Relaxed structures: Pb2SnSe2Te

In Pb2SnSe2Te, a fraction x of the Te atoms was replaced by S. Every composition used one cell of 12 atoms with 2 of these sites, and the atoms and the lattice relaxed.

Pb2SnSe2Te (I4mm), relaxed in PBEsol (VASP):
{"group": "I4mm", "cell": {"a": 4.379, "c": 18.507}, "sites": [["Pb", "2a", 0, 0, 0.0023], ["Pb", "2a", 0, 0, 0.6723], ["Se", "2a", 0, 0, 0.1675], ["Se", "2a", 0, 0, 0.8334], ["Sn", "2a", 0, 0, 0.3286], ["Te", "2a", 0, 0, 0.4959]]}

Pb2SnSe2S (Fmm2), relaxed in PBEsol (VASP):
{"group": "Fmm2", "cell": {"a": 5.987, "b": 5.988, "c": 17.97}, "sites": [["Pb", "4a", 0, 0, 0.0001], ["Pb", "4a", 0, 0, 0.337], ["S", "4a", 0, 0, 0.5036], ["Se", "4a", 0, 0, 0.1669], ["Se", "4a", 0, 0, 0.8299], ["Sn", "4a", 0, 0, 0.6626]]}
